Relaxed structures: InGa2Al4N7

In InGa2Al4N7, one N atom in 21 (site 5 of 7) was replaced by C, S or Se. All runs used one cell of 42 atoms, in which the atoms and the lattice relaxed.

InGa2Al4N7 (R3m), relaxed in r2SCAN+D3(BJ)-ATM:
{"group": "R3m", "cell": {"a": 3.166, "c": 54.732}, "sites": [["Al", "3a", 0, 0, 0.139], ["Al", "3a", 0, 0, 0.4267], ["Al", "3a", 0, 0, 0.5741], ["Al", "3a", 0, 0, 0.7145], ["Ga", "3a", 0, 0, 0.0013], ["Ga", "3a", 0, 0, 0.2872], ["In", "3a", 0, 0, 0.8561], ["N", "3a", 0, 0, 0.1045], ["N", "3a", 0, 0, 0.2516], ["N", "3a", 0, 0, 0.3922], ["N", "3a", 0, 0, 0.5402], ["N", "3a", 0, 0, 0.6802], ["N", "3a", 0, 0, 0.8163], ["N", "3a", 0, 0, 0.966]]}

C substituting for N (site 5 of 7) in InGa2Al4N7 (R3m), 1 in 21, spin-polarized, relaxed in r2SCAN:
42
Lattice="4.7549 -2.7452 0 4.7549 2.7452 0 -1.585 0.9151 18.3964" pbc="T T T"
N 3.17 0.004 1.854
N 6.344 -0.002 1.854
N 4.751 2.743 1.854
Ga 3.17 -1.823 2.518
Ga 1.579 0.911 2.518
Ga 4.761 0.911 2.518
N 3.17 -1.816 4.473
N 1.573 0.908 4.473
N 4.767 0.908 4.474
Al 3.17 1.83 5.028
Al 1.585 -0.915 5.088
Al 4.755 -0.915 5.088
N 1.585 -0.915 6.98
N 4.755 -0.915 6.98
C 3.17 1.83 6.96
In 3.17 0.005 7.989
In 6.344 -0.002 7.989
In 4.751 2.743 7.989
N 0.009 0.005 10.171
N 3.17 -0.01 10.171
N 6.331 0.005 10.171
Al 1.587 0.916 10.756
Al 4.753 0.916 10.756
Al 7.925 0.913 10.756
N 1.587 0.916 12.647
N 4.753 0.916 12.647
N 7.925 0.913 12.647
Al 1.585 -0.915 13.26
Al 4.755 -0.915 13.26
Al 3.17 1.83 13.263
N 1.585 -0.915 15.15
N 4.755 -0.915 15.15
N 3.17 1.83 15.152
Al 0 0 15.761
Al 3.17 0 15.761
Al 6.34 0 15.759
N 0 0 17.641
N 3.17 0 17.641
N 6.34 0 17.638
Ga 1.585 0.916 18.31
Ga 4.756 0.915 18.31
Ga 7.924 0.914 18.31

C substituting for N (site 5 of 7) in InGa2Al4N7 (R3m), 1 in 21, spin-polarized, relaxed in PBEsol:
42
Lattice="4.7578 -2.7469 0 4.7578 2.7469 0 -1.586 0.9157 18.3977" pbc="T T T"
N 3.172 0.004 1.857
N 6.348 -0.002 1.857
N 4.754 2.745 1.857
Ga 3.172 -1.824 2.519
Ga 1.58 0.912 2.519
Ga 4.764 0.912 2.519
N 3.172 -1.817 4.475
N 1.573 0.908 4.475
N 4.77 0.908 4.475
Al 3.172 1.831 5.031
Al 1.586 -0.916 5.09
Al 4.758 -0.916 5.09
N 1.586 -0.916 6.987
N 4.758 -0.916 6.987
C 3.172 1.831 6.965
In 3.172 0.007 7.992
In 6.35 -0.004 7.992
In 4.752 2.743 7.992
N 0.009 0.005 10.165
N 3.172 -0.01 10.165
N 6.335 0.005 10.165
Al 1.588 0.917 10.75
Al 4.755 0.917 10.75
Al 7.93 0.913 10.749
N 1.588 0.917 12.645
N 4.756 0.917 12.645
N 7.93 0.913 12.645
Al 1.586 -0.915 13.257
Al 4.758 -0.916 13.257
Al 3.172 1.831 13.261
N 1.586 -0.915 15.152
N 4.758 -0.916 15.152
N 3.172 1.831 15.154
Al 0 0 15.762
Al 3.172 0 15.762
Al 6.343 0 15.76
N 0 0 17.646
N 3.172 0 17.646
N 6.343 0 17.643
Ga 1.586 0.917 18.313
Ga 4.759 0.915 18.313
Ga 7.928 0.915 18.313

C substituting for N (site 5 of 7) in InGa2Al4N7 (R3m), 1 in 21, spin-polarized, relaxed in r2SCAN+D3(BJ)-ATM:
42
Lattice="4.7439 -2.7389 0 4.7438 2.7389 0 -1.5813 0.913 18.3584" pbc="T T T"
N 3.163 0.004 1.85
N 6.329 -0.002 1.85
N 4.74 2.737 1.85
Ga 3.163 -1.819 2.513
Ga 1.575 0.909 2.513
Ga 4.75 0.909 2.513
N 3.162 -1.812 4.464
N 1.569 0.906 4.464
N 4.756 0.906 4.464
Al 3.163 1.826 5.017
Al 1.581 -0.913 5.077
Al 4.744 -0.913 5.077
C 3.163 1.826 6.945
N 1.581 -0.913 6.965
N 4.744 -0.913 6.965
In 3.163 0.005 7.975
In 6.329 -0.003 7.975
In 4.739 2.736 7.975
N 0.009 0.005 10.151
N 3.163 -0.01 10.151
N 6.316 0.005 10.151
Al 1.583 0.914 10.734
Al 4.742 0.914 10.734
Al 7.906 0.91 10.734
N 1.583 0.914 12.621
N 4.742 0.914 12.621
N 7.906 0.911 12.621
Al 1.581 -0.913 13.233
Al 4.744 -0.913 13.233
Al 3.163 1.826 13.236
N 1.581 -0.913 15.119
N 4.744 -0.913 15.119
N 3.163 1.826 15.121
Al 0 0 15.728
Al 3.163 0 15.728
Al 6.325 0 15.726
N 0 0 17.604
N 3.163 0 17.604
N 6.325 0 17.601
Ga 1.581 0.914 18.272
Ga 4.745 0.912 18.272
Ga 7.905 0.912 18.272

S substituting for N (site 5 of 7) in InGa2Al4N7 (R3m), 1 in 21, relaxed in r2SCAN:
42
Lattice="4.7798 -2.7596 -0.0063 4.7799 2.7598 -0.0032 -1.6116 0.9304 18.6307" pbc="T T T"
N 3.191 0.009 1.825
N 6.386 -0.007 1.822
N 4.775 2.752 1.825
Ga 3.191 -1.82 2.469
Ga 1.579 0.906 2.472
Ga 4.803 0.907 2.47
N 3.192 -1.825 4.441
N 1.583 0.908 4.444
N 4.799 0.909 4.445
Al 3.191 1.838 4.811
Al 1.599 -0.923 5.11
Al 4.785 -0.924 5.107
N 1.599 -0.919 6.985
N 4.782 -0.926 6.982
S 3.174 1.847 7.046
In 3.189 -0.25 8.194
In 0.218 0.123 8.197
In 6.137 0.136 8.198
N -0.017 0.019 10.399
N 3.162 0.005 10.395
N 6.349 0.014 10.394
Al 1.576 0.934 10.974
Al 4.753 0.936 10.966
Al 7.946 0.927 10.968
N 1.574 0.933 12.872
N 4.758 0.932 12.866
N 7.946 0.93 12.866
Al 1.573 -0.908 13.468
Al 4.76 -0.908 13.465
Al 3.167 1.851 13.47
N 1.574 -0.909 15.368
N 4.761 -0.909 15.364
N 3.169 1.85 15.369
Al -0.018 0.011 15.963
Al 3.168 0.01 15.96
Al 6.355 0.011 15.954
N 6.356 0.01 17.842
N -0.016 0.01 17.854
N 3.17 0.009 17.851
Ga 1.578 0.932 18.503
Ga 4.766 0.928 18.5
Ga 7.948 0.928 18.496

S substituting for N (site 5 of 7) in InGa2Al4N7 (R3m), 1 in 21, relaxed in PBEsol:
42
Lattice="4.7835 -2.7618 -0.0068 4.7841 2.7627 -0.0034 -1.6142 0.932 18.6195" pbc="T T T"
N 3.193 0.01 1.827
N 6.392 -0.007 1.824
N 4.778 2.755 1.827
Ga 3.193 -1.82 2.469
Ga 1.579 0.907 2.473
Ga 4.808 0.907 2.47
N 3.193 -1.823 4.443
N 1.581 0.908 4.447
N 4.806 0.909 4.445
Al 3.193 1.84 4.8
Al 1.599 -0.923 5.113
Al 4.788 -0.923 5.11
N 1.597 -0.921 6.995
N 4.785 -0.922 6.992
S 3.183 1.846 7.038
In 3.189 -0.246 8.193
In 0.213 0.123 8.196
In 6.154 0.13 8.195
N -0.018 0.018 10.382
N 3.164 0.007 10.378
N 6.351 0.017 10.376
Al 1.577 0.936 10.958
Al 4.755 0.938 10.952
Al 7.951 0.93 10.951
N 1.575 0.934 12.859
N 4.762 0.934 12.854
N 7.952 0.932 12.852
Al 1.573 -0.908 13.455
Al 4.763 -0.908 13.451
Al 3.169 1.854 13.457
N 1.574 -0.908 15.358
N 4.763 -0.909 15.355
N 3.17 1.853 15.36
Al 3.17 0.011 15.949
Al 6.359 0.012 15.942
Al -0.019 0.011 15.952
N -0.018 0.01 17.848
N 3.171 0.01 17.845
N 6.36 0.011 17.835
Ga 1.577 0.934 18.492
Ga 4.769 0.93 18.489
Ga 7.953 0.93 18.486

S substituting for N (site 5 of 7) in InGa2Al4N7 (R3m), 1 in 21, relaxed in r2SCAN+D3(BJ)-ATM:
42
Lattice="4.7684 -2.7531 -0.0064 4.7685 2.7532 -0.0032 -1.6081 0.9285 18.5912" pbc="T T T"
N 3.183 0.009 1.821
N 6.371 -0.007 1.818
N 4.763 2.745 1.821
Ga 3.184 -1.816 2.463
Ga 1.575 0.904 2.467
Ga 4.792 0.904 2.465
N 3.184 -1.82 4.431
N 1.579 0.906 4.434
N 4.788 0.906 4.435
Al 3.183 1.833 4.8
Al 1.596 -0.921 5.098
Al 4.774 -0.922 5.095
N 1.596 -0.916 6.969
N 4.771 -0.924 6.966
S 3.165 1.843 7.03
In 3.182 -0.248 8.178
In 0.216 0.121 8.181
In 6.122 0.137 8.183
N -0.018 0.019 10.377
N 3.153 0.006 10.374
N 6.334 0.014 10.373
Al 4.741 0.934 10.942
Al 7.926 0.925 10.945
Al 1.572 0.932 10.951
N 1.57 0.93 12.845
N 4.747 0.93 12.838
N 7.927 0.928 12.839
Al 1.569 -0.906 13.44
Al 4.748 -0.906 13.436
Al 3.159 1.847 13.442
N 1.57 -0.906 15.335
N 4.749 -0.907 15.332
N 3.161 1.846 15.336
Al -0.018 0.011 15.929
Al 3.16 0.01 15.926
Al 6.339 0.011 15.92
N -0.017 0.01 17.815
N 3.162 0.009 17.812
N 6.341 0.01 17.804
Ga 1.574 0.93 18.463
Ga 4.755 0.926 18.46
Ga 7.929 0.926 18.457

Se substituting for N (site 5 of 7) in InGa2Al4N7 (R3m), 1 in 21, relaxed in r2SCAN:
42
Lattice="4.7908 -2.766 -0.005 4.7908 2.766 -0.0025 -1.6115 0.9304 18.6836" pbc="T T T"
N 3.198 0.011 1.816
N 6.402 -0.008 1.814
N 4.783 2.757 1.816
Ga 3.198 -1.819 2.457
Ga 1.578 0.906 2.46
Ga 4.818 0.907 2.459
N 3.199 -1.826 4.431
N 1.584 0.909 4.433
N 4.812 0.91 4.434
Al 3.197 1.842 4.764
Al 1.602 -0.925 5.113
Al 4.796 -0.925 5.11
N 1.602 -0.921 6.991
N 4.792 -0.927 6.988
Se 3.179 1.853 7.097
In 3.195 -0.325 8.245
In 0.282 0.162 8.247
In 6.084 0.176 8.251
N 3.174 -0.004 10.45
N 6.363 0.014 10.449
N -0.006 0.019 10.452
Al 1.587 0.935 11.024
Al 4.767 0.936 11.017
Al 7.969 0.924 11.019
N 1.584 0.933 12.924
N 4.772 0.933 12.918
N 7.969 0.928 12.919
Al 1.581 -0.913 13.516
Al 4.775 -0.913 13.513
Al 3.179 1.853 13.521
N 1.582 -0.913 15.417
N 4.776 -0.914 15.414
N 3.18 1.852 15.42
Al -0.014 0.008 16.01
Al 3.18 0.008 16.007
Al 6.373 0.008 16.001
N -0.012 0.008 17.901
N 3.181 0.007 17.899
N 6.375 0.008 17.89
Ga 1.585 0.933 18.546
Ga 4.781 0.928 18.544
Ga 7.97 0.927 18.541

Se substituting for N (site 5 of 7) in InGa2Al4N7 (R3m), 1 in 21, relaxed in PBEsol:
42
Lattice="4.7943 -2.768 -0.0065 4.7947 2.7688 -0.0032 -1.6169 0.9335 18.6732" pbc="T T T"
N 3.2 0.012 1.818
N 6.408 -0.008 1.815
N 4.786 2.759 1.818
Ga 3.2 -1.819 2.457
Ga 1.578 0.906 2.46
Ga 4.823 0.907 2.458
N 3.201 -1.823 4.432
N 1.581 0.908 4.435
N 4.819 0.909 4.434
Al 3.2 1.844 4.75
Al 1.603 -0.925 5.117
Al 4.799 -0.925 5.114
N 1.6 -0.923 7.001
N 4.795 -0.924 6.998
Se 3.187 1.851 7.086
In 3.195 -0.321 8.245
In 0.277 0.162 8.249
In 6.1 0.17 8.248
N -0.011 0.021 10.436
N 3.173 0 10.433
N 6.362 0.019 10.43
Al 1.584 0.939 11.009
Al 4.765 0.94 11.003
Al 7.97 0.928 11.002
N 1.581 0.937 12.911
N 4.772 0.936 12.906
N 7.97 0.932 12.905
Al 1.578 -0.911 13.503
Al 4.774 -0.911 13.499
Al 3.177 1.857 13.507
N 1.579 -0.911 15.407
N 4.775 -0.912 15.404
N 3.178 1.856 15.41
Al -0.018 0.011 15.999
Al 3.178 0.011 15.996
Al 6.374 0.011 15.988
N -0.017 0.01 17.896
N 3.179 0.01 17.892
N 6.375 0.011 17.882
Ga 1.582 0.936 18.536
Ga 4.781 0.931 18.533
Ga 7.971 0.931 18.529

Se substituting for N (site 5 of 7) in InGa2Al4N7 (R3m), 1 in 21, relaxed in r2SCAN+D3(BJ)-ATM:
42
Lattice="4.7794 -2.7594 -0.0053 4.7794 2.7594 -0.0027 -1.6086 0.9287 18.6429" pbc="T T T"
N 3.19 0.011 1.812
N 6.387 -0.008 1.81
N 4.772 2.75 1.812
Ga 3.191 -1.815 2.452
Ga 1.574 0.904 2.454
Ga 4.806 0.904 2.454
N 3.191 -1.821 4.42
N 1.579 0.906 4.423
N 4.801 0.907 4.425
Al 3.19 1.837 4.754
Al 1.599 -0.922 5.101
Al 4.784 -0.923 5.099
N 1.599 -0.918 6.974
N 4.781 -0.925 6.972
Se 3.171 1.848 7.081
In 3.188 -0.324 8.229
In 0.282 0.161 8.232
In 6.068 0.176 8.235
N -0.008 0.02 10.429
N 3.165 -0.003 10.427
N 6.348 0.014 10.427
Al 1.582 0.933 11.001
Al 4.754 0.934 10.992
Al 7.949 0.922 10.995
N 1.579 0.931 12.896
N 4.76 0.931 12.89
N 7.949 0.927 12.891
Al 1.576 -0.91 13.486
Al 4.762 -0.91 13.483
Al 3.17 1.849 13.491
N 1.577 -0.91 15.383
N 4.763 -0.911 15.38
N 3.171 1.848 15.386
Al -0.015 0.009 15.974
Al 3.171 0.008 15.971
Al 6.357 0.009 15.965
N 6.359 0.008 17.85
N -0.013 0.008 17.862
N 3.173 0.007 17.859
Ga 1.58 0.931 18.505
Ga 4.769 0.926 18.503
Ga 7.95 0.925 18.5
